Relaxed structures: RuO2

Biaxial strain was applied to RuO2 in the (001) plane. Positive strain is tensile. The atoms and the rest of the lattice relaxed, so that the only stress is the imposed one.

RuO2 (P42/mnm), +1% biaxial strain in the (001) plane, relaxed in PBEsol (our DFT code):
{"group": "P4_2/mnm", "cell": {"a": 4.511, "c": 3.069}, "sites": [["O", "4f", 0.195, 0.805, 0.5], ["Ru", "2a", 0, 0, 0]]}

RuO2 (P42/mnm), +1% biaxial strain in the (001) plane, relaxed in LDA (VASP):
{"group": "P4_2/mnm", "cell": {"a": 4.475, "c": 3.056}, "sites": [["O", "4f", 0.1947, 0.8053, 0.5], ["Ru", "2a", 0, 0, 0]]}

RuO2 (P42/mnm), +1% biaxial strain in the (001) plane, relaxed in r2SCAN (our DFT code):
{"group": "P4_2/mnm", "cell": {"a": 4.525, "c": 3.083}, "sites": [["O", "4f", 0.1957, 0.8043, 0.5], ["Ru", "2a", 0, 0, 0]]}

RuO2 (P42/mnm), +2% biaxial strain in the (001) plane, relaxed in PBEsol (our DFT code):
{"group": "P4_2/mnm", "cell": {"a": 4.555, "c": 3.044}, "sites": [["O", "4f", 0.1961, 0.8039, 0.5], ["Ru", "2a", 0, 0, 0]]}

RuO2 (P42/mnm), +2% biaxial strain in the (001) plane, relaxed in LDA (VASP):
{"group": "P4_2/mnm", "cell": {"a": 4.52, "c": 3.032}, "sites": [["O", "4f", 0.1959, 0.8041, 0.5], ["Ru", "2a", 0, 0, 0]]}

RuO2 (P42/mnm), +2% biaxial strain in the (001) plane, relaxed in r2SCAN (our DFT code):
{"group": "P4_2/mnm", "cell": {"a": 4.57, "c": 3.06}, "sites": [["O", "4f", 0.1966, 0.8034, 0.5], ["Ru", "2a", 0, 0, 0]]}

RuO2 (P42/mnm), +3% biaxial strain in the (001) plane, relaxed in PBEsol (our DFT code):
{"group": "P4_2/mnm", "cell": {"a": 4.6, "c": 3.016}, "sites": [["O", "4f", 0.1974, 0.8026, 0.5], ["Ru", "2a", 0, 0, 0]]}

RuO2 (P42/mnm), +3% biaxial strain in the (001) plane, relaxed in LDA (VASP):
{"group": "P4_2/mnm", "cell": {"a": 4.564, "c": 3.003}, "sites": [["O", "4f", 0.1973, 0.8027, 0.5], ["Ru", "2a", 0, 0, 0]]}

RuO2 (P42/mnm), +3% biaxial strain in the (001) plane, relaxed in r2SCAN (our DFT code):
{"group": "P4_2/mnm", "cell": {"a": 4.615, "c": 3.036}, "sites": [["O", "4f", 0.1976, 0.8024, 0.5], ["Ru", "2a", 0, 0, 0]]}

RuO2 (P42/mnm), +3% biaxial strain in the (001) plane, other dimensions held, relaxed in PBEsol (our DFT code):
{"group": "P4_2/mnm", "cell": {"a": 4.6, "c": 3.092}, "sites": [["O", "4f", 0.1948, 0.8052, 0.5], ["Ru", "2a", 0, 0, 0]]}

RuO2 (P42/mnm), +3% biaxial strain in the (001) plane, other dimensions held, relaxed in LDA (VASP):
{"group": "P4_2/mnm", "cell": {"a": 4.564, "c": 3.08}, "sites": [["O", "4f", 0.1946, 0.8054, 0.5], ["Ru", "2a", 0, 0, 0]]}

RuO2 (P42/mnm), +3% biaxial strain in the (001) plane, other dimensions held, relaxed in r2SCAN (our DFT code):
{"group": "P4_2/mnm", "cell": {"a": 4.615, "c": 3.106}, "sites": [["O", "4f", 0.1956, 0.8044, 0.5], ["Ru", "2a", 0, 0, 0]]}
